Crystal record: Ba3SrTi4O10 (I4/mmm)

Ba3SrTi4O10 was built from Ba2Ti2O5 (P4/mmm) by replacing 25% of the Ba by Eu in an ordered pattern, then replacing Eu by Sr.

Structure relaxed by PBEsol in our DFT code. Also run on that structure: r2SCAN+SOC (VASP). Relaxed separately: the hybrid HSE06 (our DFT code).

Computing times, on virtual CPUs of a shared AMD EPYC server
Method | k-points | One run
PBEsol (our DFT code) | 6×6×6 | 1.7 min on 1 CPU
r2SCAN (our DFT code) | 6×6×6 | 3.4 min on 1 CPU
rMS-RPBEl (VASP) | 6×6×6 | not given
r2SCAN+SOC (VASP) | 6×6×6 | not given
HSE06 (our DFT code) | 6×6×6 | 82 s on 16 CPUs
HISS (our DFT code) | 6×6×6 | 89 s on 16 CPUs
PBEsol+DMFT (w2dynamics) | 6×6×6 | not given
One run is the wall time to compute the 18-atom cell from scratch, at fixed geometry with those k-points, plus any analysis of its bands, orbitals and charges, which differs between methods. DMFT's k-points and times are for primitive cells, which can have fewer atoms, and one run covers its bands and all the iterations of its loop.

HSE06 tends to make a metal's bands too wide and its moments too large, so a GGA is often nearer to measurement. The spins were started parallel, and another order may lie lower.

The crystal is tetragonal (I4/mmm). Its primitive cell in POSCAR format:
Ba3SrTi4O10
1.0
-3.9342 3.9342 0
-3.9342 -3.9342 0
3.9342 0 8.0188
O Ti Sr Ba
10 4 1 3
Direct
0 0.5 0
0.5 0 0
0.3761 0.8791 0.2552
0.8791 0.3761 0.2552
0.6239 0.1209 0.7448
0.1209 0.6239 0.7448
0.8791 0.8791 0.2552
0.3761 0.3761 0.2552
0.1209 0.1209 0.7448
0.6239 0.6239 0.7448
0.1199 0.6199 0.2398
0.6199 0.1199 0.2398
0.3801 0.8801 0.7602
0.8801 0.3801 0.7602
0 0 0
0.5 0.5 0
0.2501 0.2501 0.5001
0.7499 0.7499 0.4999

Formation energy (eV/atom): PBEsol gives −2.983, HSE06 gives −2.956
Spin moment per atom (μB): PBEsol gives 0.03, HSE06 gives 0.02, r2SCAN+SOC gives 0.03
Volume per atom (Å³): PBEsol gives 13.79, HSE06 gives 14.00
Bulk modulus (GPa): PBEsol gives 134

It has no band gap in PBEsol, and the states at the Fermi level are mainly Ti d. It has none in HSE06 or HISS either. Dynamical mean-field theory (PBEsol+DMFT in w2dynamics; U = 4.6 eV and J = 0.57 eV on Ti d; a static U of 8 eV on O p) describes the paramagnet at 600 K. Such results depend on U and J, and some true Mott insulators stay metals. The paramagnet is a Fermi liquid. It has a mass enhancement of 1.3 and no large unscreened d moment.

At 0 K, PBEsol finds no imaginary vibration at the zone centre, though r2SCAN in our DFT code finds it unstable, with imaginary vibration at the zone centre (down to 77i cm⁻¹).